CoCuPt8 (Cmmm)

CoCuPt8 was modelled from CoPt4 (I4/mmm) by replacing 50% of the Co by Cu in an ordered pattern.

r2SCAN: meta-GGA DFT (our DFT code), gave the structure
HSE06: hybrid DFT (our DFT code), relaxed for itself
PBEsol: plane-wave DFT (our DFT code), relaxed for itself
PBEsol+SOC: plane-wave DFT (VASP), at the r2SCAN geometry

Computing times, on virtual CPUs of a shared AMD EPYC server
Method | k-points | One run
r2SCAN (our DFT code) | 8×8×8 | 2.6 min on 2 CPUs
PBEsol (our DFT code) | 8×8×8 | 97 s on 2 CPUs
PBEsol+SOC (VASP) | 8×8×8 | not given
mTASK (VASP) | 8×8×8 | not given
r2SCAN (our DFT code, second run) | 8×8×8 | 95 s on 2 CPUs
HSE06 (our DFT code) | 8×8×8 | 2.1 min on 16 CPUs
PBEsol+DMFT (w2dynamics) | 10×10×10 | not given
One run is the wall time to compute the 10-atom cell from scratch, at fixed geometry with those k-points, plus any analysis of its bands, orbitals and charges, which differs between methods. DMFT's k-points and times are for primitive cells, which can have fewer atoms, and one run covers its bands and all the iterations of its loop.

r2SCAN tends to overstate a metal's moments. HSE06 tends to make a metal's bands too wide and its moments too large, so a GGA is often nearer to measurement. The density of states is a broadened average over interpolated bands, and can be 20% or more from the value at the Fermi level itself. Bulk CoCuPt8 was computed with parallel spins. At its relaxed geometry under PBEsol, the lower of two antiparallel starts ends within 15 meV per magnetic atom, so the true order is left open. That test may not hold for r2SCAN, which finds much larger moments.

The crystal is orthorhombic, Cmmm (No. 65), with a = 3.896 Å, b = 19.232 Å, c = 3.897 Å. Its sites are Cu 2a (0, 0, 0); Co 2c (0, 1/2, 1/2); Pt 4i (0, 0.1974, 0), 4j (0, 0.3018, 1/2), 4i (0, 0.4080, 0), 4j (0, 0.0924, 1/2).

Formation energy (eV/atom): r2SCAN gives −0.064, PBEsol gives −0.023
Spin moment per atom (μB): r2SCAN gives 0.46, HSE06 gives 0.58, PBEsol gives 0.30, PBEsol+SOC gives 0.29
Volume per atom (Å³): r2SCAN gives 14.60, PBEsol gives 14.27
Bulk modulus (GPa): PBEsol gives 264
Density of states within 0.4 eV of E_F (states/eV per atom): r2SCAN gives 1.11, HSE06 gives 0.56, PBEsol gives 1.40, PBEsol+SOC gives 1.36
Shear modulus (GPa): PBEsol gives 76

It has no band gap in r2SCAN, and the states at the Fermi level are mainly Pt d. It has none in HSE06 either. Dynamical mean-field theory (PBEsol+DMFT in w2dynamics; U = 7.3 eV and J = 0.88 eV on Co d) describes the paramagnet at 600 K. Such results depend on U and J. The paramagnet is a metal whose quasiparticles are damped, so its mass enhancement is rough. It has a mass enhancement of 3.6 and unscreened d moments of up to 1.8 μB.

At 0 K, r2SCAN finds no imaginary vibration at the zone centre. Its r2SCAN energy of mixing from CoPt4 and CuPt4 in the I4/mmm structure is +10 meV/atom.